Relaxed structures: Ga8P4As3Sb

A uniaxial stress strained Ga8P4As3Sb along [11-20]. Positive strain is tensile. Indices refer to the conventional cell of the ordered crystal (P3m1). The atoms and the rest of the lattice relaxed, so that the only stress is the imposed one.

Ga8P4As3Sb (P3m1), relaxed in optPBE-vdW (VASP) (doubtful: the k-mesh, or the interpolation on it, may be too coarse):
{"group": "P3m1", "cell": {"a": 4.021, "c": 26.597}, "sites": [["As", "1b", "1/3", "2/3", 0.5913], ["As", "1c", "2/3", "1/3", 0.2185], ["As", "1c", "2/3", "1/3", 0.4646], ["Ga", "1b", "1/3", "2/3", 0.0055], ["Ga", "1b", "1/3", "2/3", 0.2511], ["Ga", "1b", "1/3", "2/3", 0.497], ["Ga", "1b", "1/3", "2/3", 0.7431], ["Ga", "1c", "2/3", "1/3", 0.1243], ["Ga", "1c", "2/3", "1/3", 0.3702], ["Ga", "1c", "2/3", "1/3", 0.6238], ["Ga", "1c", "2/3", "1/3", 0.8872], ["P", "1b", "1/3", "2/3", 0.096], ["P", "1b", "1/3", "2/3", 0.3417], ["P", "1c", "2/3", "1/3", 0.7147], ["P", "1c", "2/3", "1/3", 0.9767], ["Sb", "1b", "1/3", "2/3", 0.8445]]}

Ga8P4As3Sb (P3m1), -1% uniaxial strain along [11-20], relaxed in r2SCAN (VASP) (doubtful: the k-mesh, or the interpolation on it, may be too coarse):
{"group": "Cm", "cell": {"a": 6.876, "b": 3.917, "c": 26.175, "beta": 90.01}, "sites": [["As", "2a", 0.1645, 0.5, 0.4088], ["As", "2a", 0.3347, 0, 0.5351], ["As", "2a", 0.335, 0, 0.7813], ["Ga", "2a", 0.1667, 0.5, 0.5027], ["Ga", "2a", 0.1669, 0.5, 0.2567], ["Ga", "2a", 0.1669, 0.5, 0.7486], ["Ga", "2a", 0.1673, 0.5, 0.995], ["Ga", "2a", 0.3325, 0, 0.6292], ["Ga", "2a", 0.3326, 0, 0.3762], ["Ga", "2a", 0.3327, 0, 0.8753], ["Ga", "2a", 0.3349, 0, 0.1137], ["P", "2a", 0.1647, 0.5, 0.658], ["P", "2a", 0.165, 0.5, 0.9042], ["P", "2a", 0.3346, 0, 0.2855], ["P", "2a", 0.3352, 0, 0.024], ["Sb", "2a", 0.1658, 0.5, 0.1558]]}

Ga8P4As3Sb (P3m1), -1% uniaxial strain along [11-20], relaxed in PBEsol (VASP) (doubtful: the k-mesh, or the interpolation on it, may be too coarse):
{"group": "Cm", "cell": {"a": 6.864, "b": 3.911, "c": 26.108, "beta": 90.01}, "sites": [["As", "2a", 0.1647, 0.5, 0.4088], ["As", "2a", 0.3351, 0, 0.5353], ["As", "2a", 0.3352, 0, 0.7815], ["Ga", "2a", 0.1669, 0.5, 0.2574], ["Ga", "2a", 0.167, 0.5, 0.5029], ["Ga", "2a", 0.167, 0.5, 0.7488], ["Ga", "2a", 0.1671, 0.5, 0.9945], ["Ga", "2a", 0.3326, 0, 0.8755], ["Ga", "2a", 0.3327, 0, 0.6296], ["Ga", "2a", 0.3328, 0, 0.3761], ["Ga", "2a", 0.3341, 0, 0.1128], ["P", "2a", 0.1648, 0.5, 0.9039], ["P", "2a", 0.1649, 0.5, 0.6581], ["P", "2a", 0.3347, 0, 0.2853], ["P", "2a", 0.3349, 0, 0.0233], ["Sb", "2a", 0.1655, 0.5, 0.1561]]}

Ga8P4As3Sb (P3m1), -1% uniaxial strain along [11-20], relaxed in optPBE-vdW (VASP) (doubtful: the k-mesh, or the interpolation on it, may be too coarse):
{"group": "Cm", "cell": {"a": 6.985, "b": 3.981, "c": 26.629, "beta": 90.01}, "sites": [["As", "2a", 0.1652, 0.5, 0.5912], ["As", "2a", 0.3349, 0, 0.2184], ["As", "2a", 0.335, 0, 0.4645], ["Ga", "2a", 0.1668, 0.5, 0.0055], ["Ga", "2a", 0.1669, 0.5, 0.2511], ["Ga", "2a", 0.167, 0.5, 0.4971], ["Ga", "2a", 0.1672, 0.5, 0.7431], ["Ga", "2a", 0.3328, 0, 0.1244], ["Ga", "2a", 0.3329, 0, 0.3702], ["Ga", "2a", 0.3332, 0, 0.6239], ["Ga", "2a", 0.3335, 0, 0.8873], ["P", "2a", 0.165, 0.5, 0.0959], ["P", "2a", 0.1652, 0.5, 0.3416], ["P", "2a", 0.3345, 0, 0.9766], ["P", "2a", 0.335, 0, 0.7146], ["Sb", "2a", 0.1651, 0.5, 0.8444]]}

Ga8P4As3Sb (P3m1), +1% uniaxial strain along [11-20], relaxed in r2SCAN (VASP) (doubtful: the k-mesh, or the interpolation on it, may be too coarse):
{"group": "Cm", "cell": {"a": 6.831, "b": 3.996, "c": 26.112, "beta": 90.01}, "sites": [["As", "2a", 0.1681, 0.5, 0.7812], ["As", "2a", 0.1683, 0.5, 0.5349], ["As", "2a", 0.3315, 0, 0.4087], ["Ga", "2a", 0.1658, 0.5, 0.6293], ["Ga", "2a", 0.1661, 0.5, 0.8755], ["Ga", "2a", 0.1662, 0.5, 0.3763], ["Ga", "2a", 0.1687, 0.5, 0.1138], ["Ga", "2a", 0.3333, 0, 0.2569], ["Ga", "2a", 0.3334, 0, 0.7488], ["Ga", "2a", 0.3335, 0, 0.995], ["Ga", "2a", 0.3336, 0, 0.5028], ["P", "2a", 0.1678, 0.5, 0.2854], ["P", "2a", 0.168, 0.5, 0.0238], ["P", "2a", 0.3314, 0, 0.6579], ["P", "2a", 0.3317, 0, 0.904], ["Sb", "2a", 0.3327, 0, 0.1556]]}

Ga8P4As3Sb (P3m1), +1% uniaxial strain along [11-20], relaxed in PBEsol (VASP) (doubtful: the k-mesh, or the interpolation on it, may be too coarse):
{"group": "Cm", "cell": {"a": 6.822, "b": 3.99, "c": 26.036, "beta": 90.0}, "sites": [["As", "2a", 0.1683, 0.5, 0.4649], ["As", "2a", 0.1684, 0.5, 0.2188], ["As", "2a", 0.3317, 0, 0.5914], ["Ga", "2a", 0.1661, 0.5, 0.1243], ["Ga", "2a", 0.1663, 0.5, 0.3703], ["Ga", "2a", 0.1665, 0.5, 0.6237], ["Ga", "2a", 0.1666, 0.5, 0.8869], ["Ga", "2a", 0.3336, 0, 0.497], ["Ga", "2a", 0.3336, 0, 0.2511], ["Ga", "2a", 0.3336, 0, 0.0053], ["Ga", "2a", 0.3338, 0, 0.7424], ["P", "2a", 0.1681, 0.5, 0.9768], ["P", "2a", 0.1684, 0.5, 0.7148], ["P", "2a", 0.3316, 0, 0.0963], ["P", "2a", 0.3318, 0, 0.342], ["Sb", "2a", 0.3315, 0, 0.8441]]}

Ga8P4As3Sb (P3m1), +1% uniaxial strain along [11-20], relaxed in optPBE-vdW (VASP) (doubtful: the k-mesh, or the interpolation on it, may be too coarse):
{"group": "Cm", "cell": {"a": 6.945, "b": 4.061, "c": 26.563, "beta": 90.01}, "sites": [["As", "2a", 0.1683, 0.5, 0.4647], ["As", "2a", 0.1684, 0.5, 0.2186], ["As", "2a", 0.3317, 0, 0.5914], ["Ga", "2a", 0.1662, 0.5, 0.1243], ["Ga", "2a", 0.1662, 0.5, 0.3701], ["Ga", "2a", 0.1664, 0.5, 0.6238], ["Ga", "2a", 0.1667, 0.5, 0.8871], ["Ga", "2a", 0.3336, 0, 0.4969], ["Ga", "2a", 0.3336, 0, 0.0054], ["Ga", "2a", 0.3337, 0, 0.251], ["Ga", "2a", 0.3339, 0, 0.743], ["P", "2a", 0.168, 0.5, 0.9767], ["P", "2a", 0.1683, 0.5, 0.7148], ["P", "2a", 0.3318, 0, 0.096], ["P", "2a", 0.3318, 0, 0.3417], ["Sb", "2a", 0.3316, 0, 0.8446]]}

Ga8P4As3Sb (P3m1), +2% uniaxial strain along [11-20], relaxed in r2SCAN (VASP) (doubtful: the k-mesh, or the interpolation on it, may be too coarse):
{"group": "Cm", "cell": {"a": 6.811, "b": 4.036, "c": 26.077, "beta": 90.01}, "sites": [["As", "2a", 0.1699, 0.5, 0.5348], ["As", "2a", 0.1699, 0.5, 0.7811], ["As", "2a", 0.3296, 0, 0.4086], ["Ga", "2a", 0.1653, 0.5, 0.6294], ["Ga", "2a", 0.1657, 0.5, 0.3764], ["Ga", "2a", 0.1658, 0.5, 0.8756], ["Ga", "2a", 0.1689, 0.5, 0.1138], ["Ga", "2a", 0.3338, 0, 0.749], ["Ga", "2a", 0.3338, 0, 0.5029], ["Ga", "2a", 0.3338, 0, 0.257], ["Ga", "2a", 0.3338, 0, 0.995], ["P", "2a", 0.1693, 0.5, 0.2853], ["P", "2a", 0.1695, 0.5, 0.0237], ["P", "2a", 0.3299, 0, 0.6579], ["P", "2a", 0.3302, 0, 0.9039], ["Sb", "2a", 0.3307, 0, 0.1555]]}

Ga8P4As3Sb (P3m1), +2% uniaxial strain along [11-20], relaxed in PBEsol (VASP) (doubtful: the k-mesh, or the interpolation on it, may be too coarse):
{"group": "Cm", "cell": {"a": 6.8, "b": 4.029, "c": 25.998, "beta": 90.01}, "sites": [["As", "2a", 0.1702, 0.5, 0.465], ["As", "2a", 0.1702, 0.5, 0.2189], ["As", "2a", 0.3301, 0, 0.5915], ["Ga", "2a", 0.1655, 0.5, 0.1243], ["Ga", "2a", 0.1658, 0.5, 0.3703], ["Ga", "2a", 0.1663, 0.5, 0.6236], ["Ga", "2a", 0.1665, 0.5, 0.8868], ["Ga", "2a", 0.334, 0, 0.4969], ["Ga", "2a", 0.334, 0, 0.0053], ["Ga", "2a", 0.334, 0, 0.251], ["Ga", "2a", 0.3344, 0, 0.7423], ["P", "2a", 0.1695, 0.5, 0.9768], ["P", "2a", 0.1701, 0.5, 0.7149], ["P", "2a", 0.3298, 0, 0.0963], ["P", "2a", 0.3301, 0, 0.3421], ["Sb", "2a", 0.3296, 0, 0.8441]]}

Ga8P4As3Sb (P3m1), +2% uniaxial strain along [11-20], relaxed in optPBE-vdW (VASP) (doubtful: the k-mesh, or the interpolation on it, may be too coarse):
{"group": "Cm", "cell": {"a": 6.925, "b": 4.102, "c": 26.531, "beta": 90.01}, "sites": [["As", "2a", 0.17, 0.5, 0.4648], ["As", "2a", 0.17, 0.5, 0.2187], ["As", "2a", 0.33, 0, 0.5914], ["Ga", "2a", 0.1655, 0.5, 0.1242], ["Ga", "2a", 0.1656, 0.5, 0.37], ["Ga", "2a", 0.166, 0.5, 0.6237], ["Ga", "2a", 0.1667, 0.5, 0.887], ["Ga", "2a", 0.334, 0, 0.4968], ["Ga", "2a", 0.334, 0, 0.0054], ["Ga", "2a", 0.334, 0, 0.2509], ["Ga", "2a", 0.3346, 0, 0.7429], ["P", "2a", 0.1693, 0.5, 0.9767], ["P", "2a", 0.17, 0.5, 0.7148], ["P", "2a", 0.33, 0, 0.0961], ["P", "2a", 0.3303, 0, 0.3418], ["Sb", "2a", 0.3299, 0, 0.8447]]}

Ga8P4As3Sb (P3m1), +2% uniaxial strain along [11-20], other dimensions held, relaxed in r2SCAN (VASP) (doubtful: the k-mesh, or the interpolation on it, may be too coarse):
{"group": "Cm", "cell": {"a": 6.853, "b": 4.036, "c": 26.146, "beta": 90.0}, "sites": [["As", "2a", 0.1684, 0.5, 0.4653], ["As", "2a", 0.1688, 0.5, 0.2189], ["As", "2a", 0.3302, 0, 0.5915], ["Ga", "2a", 0.1656, 0.5, 0.6236], ["Ga", "2a", 0.1656, 0.5, 0.3707], ["Ga", "2a", 0.1662, 0.5, 0.1244], ["Ga", "2a", 0.17, 0.5, 0.8861], ["Ga", "2a", 0.333, 0, 0.4971], ["Ga", "2a", 0.3334, 0, 0.251], ["Ga", "2a", 0.3334, 0, 0.743], ["Ga", "2a", 0.3337, 0, 0.0049], ["P", "2a", 0.1682, 0.5, 0.7147], ["P", "2a", 0.1688, 0.5, 0.9762], ["P", "2a", 0.3307, 0, 0.3421], ["P", "2a", 0.3313, 0, 0.096], ["Sb", "2a", 0.3326, 0, 0.8445]]}

Ga8P4As3Sb (P3m1), +2% uniaxial strain along [11-20], other dimensions held, relaxed in PBEsol (VASP) (doubtful: the k-mesh, or the interpolation on it, may be too coarse):
{"group": "Cm", "cell": {"a": 6.842, "b": 4.029, "c": 26.071, "beta": 90.0}, "sites": [["As", "2a", 0.1692, 0.5, 0.465], ["As", "2a", 0.1693, 0.5, 0.2189], ["As", "2a", 0.3307, 0, 0.5915], ["Ga", "2a", 0.1658, 0.5, 0.1243], ["Ga", "2a", 0.1659, 0.5, 0.3702], ["Ga", "2a", 0.1662, 0.5, 0.6236], ["Ga", "2a", 0.1668, 0.5, 0.8868], ["Ga", "2a", 0.3338, 0, 0.4969], ["Ga", "2a", 0.3338, 0, 0.251], ["Ga", "2a", 0.3338, 0, 0.0053], ["Ga", "2a", 0.3341, 0, 0.7424], ["P", "2a", 0.1688, 0.5, 0.9768], ["P", "2a", 0.1692, 0.5, 0.7149], ["P", "2a", 0.3308, 0, 0.0963], ["P", "2a", 0.3309, 0, 0.3421], ["Sb", "2a", 0.3307, 0, 0.8443]]}

Ga8P4As3Sb (P3m1), +2% uniaxial strain along [11-20], other dimensions held, relaxed in optPBE-vdW (VASP) (doubtful: the k-mesh, or the interpolation on it, may be too coarse):
{"group": "Cm", "cell": {"a": 6.965, "b": 4.102, "c": 26.596, "beta": 90.0}, "sites": [["As", "2a", 0.1691, 0.5, 0.4648], ["As", "2a", 0.1691, 0.5, 0.2187], ["As", "2a", 0.3308, 0, 0.5915], ["Ga", "2a", 0.1657, 0.5, 0.1242], ["Ga", "2a", 0.1657, 0.5, 0.3701], ["Ga", "2a", 0.1661, 0.5, 0.6237], ["Ga", "2a", 0.1669, 0.5, 0.8869], ["Ga", "2a", 0.3338, 0, 0.4968], ["Ga", "2a", 0.3338, 0, 0.2509], ["Ga", "2a", 0.3339, 0, 0.0053], ["Ga", "2a", 0.3344, 0, 0.743], ["P", "2a", 0.1687, 0.5, 0.9767], ["P", "2a", 0.1692, 0.5, 0.7148], ["P", "2a", 0.3309, 0, 0.096], ["P", "2a", 0.3309, 0, 0.3418], ["Sb", "2a", 0.331, 0, 0.8448]]}
